Computed properties of B3Al5N8 (Pm)

This crystal was derived from Ga3Al5N8 (Pm; itself made from AlN by substitution) by replacing Ga by B.

PBEsol: plane-wave DFT, gave the structure
HSE06: hybrid DFT, at the PBEsol geometry
SevenNet-0: machine-learned potential, relaxed for itself

Computing times, on virtual CPUs of a shared Intel Xeon (Granite Rapids) server
Method | k-points | One run
PBEsol | 5×8×3 | 64 s on 1 CPU
r2SCAN | 5×8×3 | 42 s on 1 CPU
HSE06 | 3×4×1 | 64 s on 1 CPU
SevenNet-0 | n/a | under 1 s on 1 CPU
One run is the wall time to compute the 16-atom cell from scratch, at fixed geometry with those k-points, plus any analysis of its bands, orbitals and charges, which differs between methods.

data_B3Al5N8
_symmetry_space_group_name_H-M 'Pm'
_symmetry_Int_Tables_number 6
_cell_length_a 5.087
_cell_length_b 2.907
_cell_length_c 9.392
_cell_angle_alpha 90
_cell_angle_beta 90.2
_cell_angle_gamma 90
loop_
_atom_site_label
_atom_site_fract_x
_atom_site_fract_y
_atom_site_fract_z
N1 0.6227 0.5 0.4337
N2 0.8076 0 0.2134
N3 0.6741 0.5 0.9387
N4 0.8694 0 0.6876
N5 0.1952 0 0.455
N6 0.3611 0.5 0.191
N7 0.1665 0 0.914
N8 0.3145 0.5 0.6805
Al1 0.831 0 0.4906
Al2 0.6738 0.5 0.7444
Al3 0.8379 0 0.0067
Al4 0.1776 0 0.2603
Al5 0.3369 0.5 0.9899
B1 0.6412 0.5 0.263
B2 0.3318 0.5 0.5092
B3 0.1587 0 0.742

At 0 K, PBEsol finds no imaginary vibration at the zone centre.

Property | Method and value
Band gap (eV) | PBEsol gives 3.79, HSE06 gives 5.16
Formation energy (eV/atom) | PBEsol gives −1.129, SevenNet-0 gives −1.098
Volume per atom (Å³) | PBEsol gives 8.68, SevenNet-0 gives 8.81
Mean static permittivity | PBEsol gives 11.6
Bulk modulus (GPa) | PBEsol gives 239, SevenNet-0 gives 239

In PBEsol the gap is direct; the valence edge is mainly N p.